Crystal record: MoPd5Si4 (P4/mmm)

MoPd5Si4 was built from MoRu5Si4 (P4/mmm) by replacing Ru by Pd.

The geometry is from PBEsol (our DFT code, 420 eV cutoff) under symmetry constraints. Values from the machine-learned potential MACE-MPA-0, r2SCAN (our DFT code) and MS-B86bl (VASP) follow a separate relaxation.

Computing times, on virtual CPUs of a shared AMD EPYC server
Method | k-points | One run
PBEsol (our DFT code) | 10×10×2 | 29 s on 1 CPU
r2SCAN (our DFT code) | 10×10×2 | 33 s on 1 CPU
MS-B86bl (VASP) | 10×10×2 | not given
MACE-MPA-0 | n/a | under 1 s on 1 CPU
One run is the wall time to compute the 10-atom cell from scratch, at fixed geometry with those k-points, plus any analysis of its bands, orbitals and charges, which differs between methods.

A machine-learned potential finds that this structure, once disturbed, distorts and gains at least 89 meV per atom. MS-B86bl is a meta-GGA “made simple”, meant for molecules on metals. The density of states is a broadened average over interpolated bands, and can be 20% or more from the value at the Fermi level itself.

The crystal is tetragonal (P4/mmm). Its primitive cell in extended XYZ format, in Å:
10
Lattice="2.908 0 0 0 2.908 0 0 0 16.4581" pbc="T T T"
Si 0 0 3.348
Si 0 0 13.11
Si 0 0 6.598
Si 0 0 9.86
Mo 0 0 0
Pd 1.454 1.454 8.229
Pd 1.454 1.454 1.968
Pd 1.454 1.454 14.491
Pd 1.454 1.454 4.969
Pd 1.454 1.454 11.489

Property | Method and value
Formation energy (eV/atom) | PBEsol gives −0.293, MACE-MPA-0 gives −0.231, r2SCAN gives −0.153, MS-B86bl gives −0.252
Volume per atom (Å³) | PBEsol gives 13.92, MACE-MPA-0 gives 14.10, r2SCAN gives 14.09, MS-B86bl gives 13.99
Bulk modulus (GPa) | PBEsol gives 196, r2SCAN gives 187
Density of states at E_F (states/eV per atom) | PBEsol gives 0.49, r2SCAN gives 0.43, MS-B86bl gives 0.45
Shear modulus (GPa) | PBEsol gives 40, r2SCAN gives 37
Debye temperature from elasticity (K) | PBEsol gives 300, r2SCAN gives 287

It has no band gap in PBEsol, and the states at the Fermi level are mainly Mo d, Pd d and Si p.

At 0 K, PBEsol finds no imaginary vibration at the zone centre, though MACE-MPA-0 finds almost no stiffness against one strain.